Relaxed structures: Mo2Co2NiSi4

Biaxial strain was applied to Mo2Co2NiSi4 in the (0001) plane. Positive strain is tensile. The atoms and the rest of the lattice relaxed, so that the only stress is the imposed one.

Mo2Co2NiSi4 (P3m1), -3% biaxial strain in the (0001) plane, relaxed in PBEsol (VASP):
{"group": "P3m1", "cell": {"a": 3.634, "c": 10.241}, "sites": [["Co", "1a", 0, 0, 0.0002], ["Co", "1c", "2/3", "1/3", 0.6883], ["Mo", "1b", "1/3", "2/3", 0.5864], ["Mo", "1c", "2/3", "1/3", 0.4236], ["Ni", "1b", "1/3", "2/3", 0.306], ["Si", "1a", 0, 0, 0.2295], ["Si", "1a", 0, 0, 0.7712], ["Si", "1b", "1/3", "2/3", 0.0825], ["Si", "1c", "2/3", "1/3", 0.9123]]}

Mo2Co2NiSi4 (P3m1), -1.5% biaxial strain in the (0001) plane, relaxed in PBEsol (VASP):
{"group": "P3m1", "cell": {"a": 3.69, "c": 10.096}, "sites": [["Co", "1a", 0, 0, 0.0003], ["Co", "1c", "2/3", "1/3", 0.6873], ["Mo", "1b", "1/3", "2/3", 0.5879], ["Mo", "1c", "2/3", "1/3", 0.422], ["Ni", "1b", "1/3", "2/3", 0.3065], ["Si", "1a", 0, 0, 0.2323], ["Si", "1a", 0, 0, 0.7689], ["Si", "1b", "1/3", "2/3", 0.0806], ["Si", "1c", "2/3", "1/3", 0.9141]]}

Mo2Co2NiSi4 (P3m1), +1.5% biaxial strain in the (0001) plane, relaxed in PBEsol (VASP):
{"group": "P3m1", "cell": {"a": 3.802, "c": 9.817}, "sites": [["Co", "1a", 0, 0, 0.0004], ["Co", "1c", "2/3", "1/3", 0.6862], ["Mo", "1b", "1/3", "2/3", 0.5907], ["Mo", "1c", "2/3", "1/3", 0.4185], ["Ni", "1b", "1/3", "2/3", 0.307], ["Si", "1a", 0, 0, 0.2387], ["Si", "1a", 0, 0, 0.7635], ["Si", "1b", "1/3", "2/3", 0.0755], ["Si", "1c", "2/3", "1/3", 0.9194]]}

Mo2Co2NiSi4 (P3m1), +3% biaxial strain in the (0001) plane, relaxed in PBEsol (VASP):
{"group": "P3m1", "cell": {"a": 3.858, "c": 9.631}, "sites": [["Co", "1a", 0, 0, 0.0005], ["Co", "1c", "2/3", "1/3", 0.688], ["Mo", "1b", "1/3", "2/3", 0.5915], ["Mo", "1c", "2/3", "1/3", 0.4174], ["Ni", "1b", "1/3", "2/3", 0.3047], ["Si", "1a", 0, 0, 0.2443], ["Si", "1a", 0, 0, 0.7587], ["Si", "1b", "1/3", "2/3", 0.0703], ["Si", "1c", "2/3", "1/3", 0.9246]]}

Mo2Co2NiSi4 (P3m1), +3% biaxial strain in the (0001) plane, other dimensions held, relaxed in PBEsol (VASP):
{"group": "P3m1", "cell": {"a": 3.858, "c": 9.959}, "sites": [["Co", "1a", 0, 0, 0.0002], ["Co", "1c", "2/3", "1/3", 0.6852], ["Mo", "1b", "1/3", "2/3", 0.5911], ["Mo", "1c", "2/3", "1/3", 0.4189], ["Ni", "1b", "1/3", "2/3", 0.3079], ["Si", "1a", 0, 0, 0.2399], ["Si", "1a", 0, 0, 0.7623], ["Si", "1b", "1/3", "2/3", 0.0758], ["Si", "1c", "2/3", "1/3", 0.9187]]}
